Relaxed structures: Ga2AlSb3

In Ga2AlSb3, one Ga atom in 8 (site 2 of 3) was replaced by Cd, In or Sn. All runs used one cell of 24 atoms, in which the atoms and the lattice relaxed.

Ga2AlSb3 (Pmm2), relaxed in N12 (VASP):
{"group": "Pmm2", "cell": {"a": 4.33, "b": 12.983, "c": 6.103}, "sites": [["Al", "2g", 0, 0.3333, 0.9996], ["Ga", "1a", 0, 0, 0.0003], ["Ga", "1d", 0.5, 0.5, 0.4998], ["Ga", "2h", 0.5, 0.1663, 0.5], ["Sb", "1b", 0, 0.5, 0.2496], ["Sb", "1c", 0.5, 0, 0.7507], ["Sb", "2g", 0, 0.1667, 0.2499], ["Sb", "2h", 0.5, 0.3333, 0.7504]]}

Ga2AlSb3 (Pmm2), relaxed in r2SCAN+D3(BJ)-ATM (our DFT code):
{"group": "Pmm2", "cell": {"a": 4.334, "b": 12.996, "c": 6.11}, "sites": [["Al", "2g", 0, 0.3328, 0.9994], ["Ga", "1a", 0, 0, 0.0006], ["Ga", "1d", 0.5, 0.5, 0.4995], ["Ga", "2h", 0.5, 0.1657, 0.5], ["Sb", "1b", 0, 0.5, 0.2506], ["Sb", "1c", 0.5, 0, 0.7518], ["Sb", "2g", 0, 0.1658, 0.251], ["Sb", "2h", 0.5, 0.333, 0.7483]]}

Ga2AlSb3 (Pmm2), relaxed in r2SCANh (our DFT code):
{"group": "Pmm2", "cell": {"a": 4.337, "b": 13.022, "c": 6.127}, "sites": [["Al", "2g", 0, 0.3328, 0.9996], ["Ga", "1a", 0, 0, 0.0009], ["Ga", "1d", 0.5, 0.5, 0.4998], ["Ga", "2h", 0.5, 0.1657, 0.5002], ["Sb", "1b", 0, 0.5, 0.2506], ["Sb", "1c", 0.5, 0, 0.7515], ["Sb", "2g", 0, 0.1657, 0.2509], ["Sb", "2h", 0.5, 0.333, 0.7479]]}

Ga2AlSb3 (Pmm2), relaxed in HSE06 (our DFT code):
{"group": "Pmm2", "cell": {"a": 4.349, "b": 13.062, "c": 6.143}, "sites": [["Al", "2g", 0, 0.333, 0.9998], ["Ga", "1a", 0, 0, 0.0008], ["Ga", "1d", 0.5, 0.5, 0.5001], ["Ga", "2h", 0.5, 0.166, 0.5002], ["Sb", "1b", 0, 0.5, 0.2503], ["Sb", "1c", 0.5, 0, 0.751], ["Sb", "2g", 0, 0.1661, 0.2504], ["Sb", "2h", 0.5, 0.3331, 0.7485]]}

Ga2AlSb3 (Pmm2), relaxed in LDA (CP2K):
{"group": "Pmm2", "cell": {"a": 4.299, "b": 12.89, "c": 6.055}, "sites": [["Al", "2g", 0, 0.3328, 0.9995], ["Ga", "1a", 0, 0, 0.0002], ["Ga", "1d", 0.5, 0.5, 0.4996], ["Ga", "2h", 0.5, 0.1658, 0.4999], ["Sb", "1b", 0, 0.5, 0.2506], ["Sb", "1c", 0.5, 0, 0.7516], ["Sb", "2g", 0, 0.1658, 0.2509], ["Sb", "2h", 0.5, 0.3331, 0.7487]]}

Cd substituting for Ga (site 2 of 3) in Ga2AlSb3 (Pmm2), 1 in 8, relaxed in r2SCAN (our DFT code):
{"group": "Amm2", "cell": {"a": 13.019, "b": 8.749, "c": 12.402}, "sites": [["Al", "4c", 0.3326, 0, 0.5], ["Al", "4c", 0.3356, 0, 0.0001], ["Cd", "2a", 0, 0, 0.0003], ["Ga", "2a", 0, 0, 0.5035], ["Ga", "4e", 0.5, 0.2495, 0.2495], ["Ga", "8f", 0.1673, 0.2478, 0.7511], ["Sb", "2b", 0.5, 0, 0.3735], ["Sb", "2b", 0.5, 0, 0.8714], ["Sb", "4c", 0.1649, 0, 0.3744], ["Sb", "4c", 0.1738, 0, 0.8716], ["Sb", "4d", 0, 0.2435, 0.6298], ["Sb", "8f", 0.3336, 0.2491, 0.124]]}

Cd substituting for Ga (site 2 of 3) in Ga2AlSb3 (Pmm2), 1 in 8, relaxed in PBEsol (our DFT code):
{"group": "Amm2", "cell": {"a": 13.038, "b": 8.702, "c": 12.298}, "sites": [["Al", "4c", 0.3323, 0, 0.4995], ["Al", "4c", 0.3358, 0, 0.9988], ["Cd", "2a", 0, 0, 0], ["Ga", "2a", 0, 0, 0.5034], ["Ga", "4e", 0.5, 0.2494, 0.2485], ["Ga", "8f", 0.1671, 0.2476, 0.7508], ["Sb", "2b", 0.5, 0, 0.3738], ["Sb", "2b", 0.5, 0, 0.8716], ["Sb", "4c", 0.1645, 0, 0.3746], ["Sb", "4c", 0.1726, 0, 0.8732], ["Sb", "4d", 0, 0.244, 0.6299], ["Sb", "8f", 0.3332, 0.249, 0.1247]]}

Cd substituting for Ga (site 2 of 3) in Ga2AlSb3 (Pmm2), 1 in 8, relaxed in N12 (VASP):
{"group": "Amm2", "cell": {"a": 12.951, "b": 8.705, "c": 12.33}, "sites": [["Al", "4c", 0.333, 0, 0.4987], ["Al", "4c", 0.3366, 0, 0.0001], ["Cd", "2a", 0, 0, 0.0026], ["Ga", "2a", 0, 0, 0.5039], ["Ga", "4e", 0.5, 0.2498, 0.2485], ["Ga", "8f", 0.1682, 0.2466, 0.7516], ["Sb", "2b", 0.5, 0, 0.3729], ["Sb", "2b", 0.5, 0, 0.8714], ["Sb", "4c", 0.1656, 0, 0.3744], ["Sb", "4c", 0.1743, 0, 0.8736], ["Sb", "4d", 0, 0.2429, 0.6311], ["Sb", "8f", 0.3336, 0.2497, 0.1225]]}

Cd substituting for Ga (site 2 of 3) in Ga2AlSb3 (Pmm2), 1 in 8, relaxed in r2SCAN+D3(BJ)-ATM (our DFT code):
{"group": "Amm2", "cell": {"a": 12.959, "b": 8.713, "c": 12.35}, "sites": [["Al", "4c", 0.3325, 0, 0.5], ["Al", "4c", 0.3356, 0, 0.0002], ["Cd", "2a", 0, 0, 0.0004], ["Ga", "2a", 0, 0, 0.5034], ["Ga", "4e", 0.5, 0.2495, 0.2495], ["Ga", "8f", 0.1673, 0.2479, 0.7511], ["Sb", "2b", 0.5, 0, 0.3735], ["Sb", "2b", 0.5, 0, 0.8713], ["Sb", "4c", 0.1649, 0, 0.3744], ["Sb", "4c", 0.1738, 0, 0.8715], ["Sb", "4d", 0, 0.2435, 0.6297], ["Sb", "8f", 0.3336, 0.2491, 0.1241]]}

Cd substituting for Ga (site 2 of 3) in Ga2AlSb3 (Pmm2), 1 in 8, relaxed in HSE06 (our DFT code):
{"group": "Amm2", "cell": {"a": 13.068, "b": 8.718, "c": 12.417}, "sites": [["Al", "4c", 0.333, 0, 0.4998], ["Al", "4c", 0.3361, 0, 0.9995], ["Cd", "2a", 0, 0, 0.9994], ["Ga", "2a", 0, 0, 0.5017], ["Ga", "4e", 0.5, 0.2497, 0.2491], ["Ga", "8f", 0.1681, 0.2473, 0.7508], ["Sb", "2b", 0.5, 0, 0.3737], ["Sb", "2b", 0.5, 0, 0.872], ["Sb", "4c", 0.1657, 0, 0.3745], ["Sb", "4c", 0.1741, 0, 0.8728], ["Sb", "4d", 0, 0.2428, 0.6313], ["Sb", "8f", 0.3339, 0.2491, 0.124]]}

Cd substituting for Ga (site 2 of 3) in Ga2AlSb3 (Pmm2), 1 in 8, relaxed in LDA (CP2K):
{"group": "Amm2", "cell": {"a": 12.845, "b": 8.639, "c": 12.244}, "sites": [["Al", "4c", 0.3325, 0, 0.5], ["Al", "4c", 0.3356, 0, 0.0001], ["Cd", "2a", 0, 0, 0.0006], ["Ga", "2a", 0, 0, 0.5037], ["Ga", "4e", 0.5, 0.2495, 0.2494], ["Ga", "8f", 0.1673, 0.248, 0.7512], ["Sb", "2b", 0.5, 0, 0.3735], ["Sb", "2b", 0.5, 0, 0.8713], ["Sb", "4c", 0.1648, 0, 0.3744], ["Sb", "4c", 0.1733, 0, 0.8719], ["Sb", "4d", 0, 0.2442, 0.6295], ["Sb", "8f", 0.3335, 0.2491, 0.1239]]}

In substituting for Ga (site 2 of 3) in Ga2AlSb3 (Pmm2), 1 in 8, relaxed in r2SCAN (our DFT code):
{"group": "Amm2", "cell": {"a": 13.122, "b": 8.754, "c": 12.344}, "sites": [["Al", "4c", 0.3333, 0, 0.5], ["Al", "4c", 0.3366, 0, 0.0001], ["Ga", "2a", 0, 0, 0.5004], ["Ga", "4e", 0.5, 0.2497, 0.2497], ["Ga", "8f", 0.1687, 0.25, 0.2503], ["In", "2a", 0, 0, 0.0001], ["Sb", "2b", 0.5, 0, 0.3741], ["Sb", "2b", 0.5, 0, 0.8727], ["Sb", "4c", 0.166, 0, 0.3749], ["Sb", "4c", 0.1751, 0, 0.8711], ["Sb", "4d", 0, 0.24, 0.631], ["Sb", "8f", 0.3341, 0.2493, 0.1245]]}

In substituting for Ga (site 2 of 3) in Ga2AlSb3 (Pmm2), 1 in 8, relaxed in PBEsol (our DFT code):
{"group": "Amm2", "cell": {"a": 13.076, "b": 8.724, "c": 12.291}, "sites": [["Al", "4c", 0.3333, 0, 0.5], ["Al", "4c", 0.3366, 0, 0.0001], ["Ga", "2a", 0, 0, 0.5003], ["Ga", "4e", 0.5, 0.2497, 0.2497], ["Ga", "8f", 0.1687, 0.2499, 0.2503], ["In", "2a", 0, 0, 0.0002], ["Sb", "2b", 0.5, 0, 0.3739], ["Sb", "2b", 0.5, 0, 0.8724], ["Sb", "4c", 0.1658, 0, 0.3749], ["Sb", "4c", 0.1749, 0, 0.871], ["Sb", "4d", 0, 0.24, 0.6309], ["Sb", "8f", 0.3341, 0.2493, 0.1246]]}

In substituting for Ga (site 2 of 3) in Ga2AlSb3 (Pmm2), 1 in 8, relaxed in N12 (VASP):
{"group": "Amm2", "cell": {"a": 13.056, "b": 8.71, "c": 12.276}, "sites": [["Al", "4c", 0.3337, 0, 0.4997], ["Al", "4c", 0.3369, 0, 0.9998], ["Ga", "2a", 0, 0, 0.5003], ["Ga", "4e", 0.5, 0.2498, 0.2493], ["Ga", "8f", 0.1694, 0.2499, 0.7504], ["In", "2a", 0, 0, 0.0012], ["Sb", "2b", 0.5, 0, 0.3744], ["Sb", "2b", 0.5, 0, 0.8731], ["Sb", "4c", 0.1669, 0, 0.3754], ["Sb", "4c", 0.1756, 0, 0.872], ["Sb", "4d", 0, 0.2397, 0.6318], ["Sb", "8f", 0.3343, 0.2494, 0.1234]]}

In substituting for Ga (site 2 of 3) in Ga2AlSb3 (Pmm2), 1 in 8, relaxed in r2SCAN+D3(BJ)-ATM (our DFT code):
{"group": "Amm2", "cell": {"a": 13.067, "b": 8.717, "c": 12.292}, "sites": [["Al", "4c", 0.3333, 0, 0.5], ["Al", "4c", 0.3366, 0, 0.0001], ["Ga", "2a", 0, 0, 0.5003], ["Ga", "4e", 0.5, 0.2497, 0.2497], ["Ga", "8f", 0.1687, 0.2499, 0.2503], ["In", "2a", 0, 0, 0.0001], ["Sb", "2b", 0.5, 0, 0.3741], ["Sb", "2b", 0.5, 0, 0.8727], ["Sb", "4c", 0.1659, 0, 0.3749], ["Sb", "4c", 0.1752, 0, 0.871], ["Sb", "4d", 0, 0.24, 0.631], ["Sb", "8f", 0.3341, 0.2493, 0.1245]]}

In substituting for Ga (site 2 of 3) in Ga2AlSb3 (Pmm2), 1 in 8, relaxed in r2SCANh (our DFT code):
{"group": "Amm2", "cell": {"a": 13.092, "b": 8.724, "c": 12.325}, "sites": [["Al", "4c", 0.3333, 0, 0.4999], ["Al", "4c", 0.3365, 0, 0], ["Ga", "2a", 0, 0, 0.5002], ["Ga", "4e", 0.5, 0.2497, 0.2496], ["Ga", "8f", 0.1687, 0.25, 0.7502], ["In", "2a", 0, 0, 0], ["Sb", "2b", 0.5, 0, 0.3741], ["Sb", "2b", 0.5, 0, 0.8728], ["Sb", "4c", 0.1659, 0, 0.3749], ["Sb", "4c", 0.175, 0, 0.8712], ["Sb", "4d", 0, 0.2401, 0.631], ["Sb", "8f", 0.3341, 0.2493, 0.1247]]}

In substituting for Ga (site 2 of 3) in Ga2AlSb3 (Pmm2), 1 in 8, relaxed in HSE06 (our DFT code):
{"group": "Amm2", "cell": {"a": 13.131, "b": 8.746, "c": 12.355}, "sites": [["Al", "4c", 0.3334, 0, 0.4999], ["Al", "4c", 0.3366, 0, 0], ["Ga", "2a", 0, 0, 0.5002], ["Ga", "4e", 0.5, 0.2497, 0.2495], ["Ga", "8f", 0.1688, 0.25, 0.2501], ["In", "2a", 0, 0, 0], ["Sb", "2b", 0.5, 0, 0.3743], ["Sb", "2b", 0.5, 0, 0.873], ["Sb", "4c", 0.1663, 0, 0.3751], ["Sb", "4c", 0.1751, 0, 0.8715], ["Sb", "4d", 0, 0.2404, 0.6311], ["Sb", "8f", 0.3342, 0.2493, 0.1245]]}

In substituting for Ga (site 2 of 3) in Ga2AlSb3 (Pmm2), 1 in 8, relaxed in LDA (CP2K):
{"group": "Amm2", "cell": {"a": 12.958, "b": 8.647, "c": 12.179}, "sites": [["Al", "4c", 0.3333, 0, 0.5001], ["Al", "4c", 0.3366, 0, 0.0001], ["Ga", "2a", 0, 0, 0.5003], ["Ga", "4e", 0.5, 0.2497, 0.2496], ["Ga", "8f", 0.1686, 0.2498, 0.2503], ["In", "2a", 0, 0, 0.0001], ["Sb", "2b", 0.5, 0, 0.3741], ["Sb", "2b", 0.5, 0, 0.8727], ["Sb", "4c", 0.166, 0, 0.375], ["Sb", "4c", 0.1751, 0, 0.8711], ["Sb", "4d", 0, 0.2401, 0.6309], ["Sb", "8f", 0.3341, 0.2493, 0.1244]]}

Sn substituting for Ga (site 2 of 3) in Ga2AlSb3 (Pmm2), 1 in 8, relaxed in r2SCAN (our DFT code):
{"group": "Amm2", "cell": {"a": 13.27, "b": 8.753, "c": 12.378}, "sites": [["Al", "4c", 0.3343, 0, 0.4998], ["Al", "4c", 0.3382, 0, 0.0014], ["Ga", "2a", 0, 0, 0.4962], ["Ga", "4e", 0.5, 0.2495, 0.2503], ["Ga", "8f", 0.1703, 0.2472, 0.2489], ["Sb", "2b", 0.5, 0, 0.3749], ["Sb", "2b", 0.5, 0, 0.8736], ["Sb", "4c", 0.1672, 0, 0.3758], ["Sb", "4c", 0.1781, 0, 0.8699], ["Sb", "4d", 0, 0.2359, 0.6331], ["Sb", "8f", 0.335, 0.2499, 0.6251], ["Sn", "2a", 0, 0, 0.9989]]}

Sn substituting for Ga (site 2 of 3) in Ga2AlSb3 (Pmm2), 1 in 8, relaxed in PBEsol (our DFT code):
{"group": "Amm2", "cell": {"a": 13.22, "b": 8.722, "c": 12.328}, "sites": [["Al", "4c", 0.3344, 0, 0.4998], ["Al", "4c", 0.3381, 0, 0.0016], ["Ga", "2a", 0, 0, 0.4957], ["Ga", "4e", 0.5, 0.2495, 0.2504], ["Ga", "8f", 0.1702, 0.2469, 0.2488], ["Sb", "2b", 0.5, 0, 0.3746], ["Sb", "2b", 0.5, 0, 0.8734], ["Sb", "4c", 0.1672, 0, 0.3757], ["Sb", "4c", 0.1776, 0, 0.8696], ["Sb", "4d", 0, 0.2353, 0.6331], ["Sb", "8f", 0.335, 0.2496, 0.6253], ["Sn", "2a", 0, 0, 0.9993]]}

Sn substituting for Ga (site 2 of 3) in Ga2AlSb3 (Pmm2), 1 in 8, relaxed in N12 (VASP):
{"group": "Amm2", "cell": {"a": 13.19, "b": 8.708, "c": 12.321}, "sites": [["Al", "4c", 0.3348, 0, 0.499], ["Al", "4c", 0.3385, 0, 0.0014], ["Ga", "2a", 0, 0, 0.4967], ["Ga", "4e", 0.5, 0.2498, 0.2497], ["Ga", "8f", 0.171, 0.2472, 0.2492], ["Sb", "2b", 0.5, 0, 0.3747], ["Sb", "2b", 0.5, 0, 0.874], ["Sb", "4c", 0.1681, 0, 0.3764], ["Sb", "4c", 0.1787, 0, 0.8708], ["Sb", "4d", 0, 0.2357, 0.6341], ["Sb", "8f", 0.3352, 0.2495, 0.6237], ["Sn", "2a", 0, 0, 0]]}

Sn substituting for Ga (site 2 of 3) in Ga2AlSb3 (Pmm2), 1 in 8, relaxed in r2SCAN+D3(BJ)-ATM (our DFT code):
{"group": "Amm2", "cell": {"a": 13.218, "b": 8.715, "c": 12.32}, "sites": [["Al", "4c", 0.3343, 0, 0.4998], ["Al", "4c", 0.3383, 0, 0.0014], ["Ga", "2a", 0, 0, 0.4961], ["Ga", "4e", 0.5, 0.2495, 0.2503], ["Ga", "8f", 0.1703, 0.2471, 0.2489], ["Sb", "2b", 0.5, 0, 0.3749], ["Sb", "2b", 0.5, 0, 0.8735], ["Sb", "4c", 0.1671, 0, 0.3758], ["Sb", "4c", 0.1783, 0, 0.8698], ["Sb", "4d", 0, 0.2357, 0.6332], ["Sb", "8f", 0.335, 0.2499, 0.6252], ["Sn", "2a", 0, 0, 0.9987]]}

Sn substituting for Ga (site 2 of 3) in Ga2AlSb3 (Pmm2), 1 in 8, relaxed in HSE06 (our DFT code):
{"group": "Amm2", "cell": {"a": 13.264, "b": 8.748, "c": 12.391}, "sites": [["Al", "4c", 0.3345, 0, 0.4997], ["Al", "4c", 0.3383, 0, 0.0011], ["Ga", "2a", 0, 0, 0.4961], ["Ga", "4e", 0.5, 0.2496, 0.2499], ["Ga", "8f", 0.1704, 0.2474, 0.249], ["Sb", "2b", 0.5, 0, 0.3749], ["Sb", "2b", 0.5, 0, 0.8736], ["Sb", "4c", 0.1675, 0, 0.3761], ["Sb", "4c", 0.1781, 0, 0.8705], ["Sb", "4d", 0, 0.2361, 0.633], ["Sb", "8f", 0.335, 0.2499, 0.6249], ["Sn", "2a", 0, 0, 0.999]]}

Sn substituting for Ga (site 2 of 3) in Ga2AlSb3 (Pmm2), 1 in 8, relaxed in LDA (CP2K):
{"group": "Amm2", "cell": {"a": 13.101, "b": 8.643, "c": 12.208}, "sites": [["Al", "4c", 0.3344, 0, 0.4999], ["Al", "4c", 0.3379, 0, 0.0016], ["Ga", "2a", 0, 0, 0.4958], ["Ga", "4e", 0.5, 0.2495, 0.2504], ["Ga", "8f", 0.1699, 0.2467, 0.2488], ["Sb", "2b", 0.5, 0, 0.3749], ["Sb", "2b", 0.5, 0, 0.8738], ["Sb", "4c", 0.1673, 0, 0.3759], ["Sb", "4c", 0.1772, 0, 0.8698], ["Sb", "4d", 0, 0.2364, 0.6325], ["Sb", "8f", 0.335, 0.2497, 0.6252], ["Sn", "2a", 0, 0, 0.999]]}
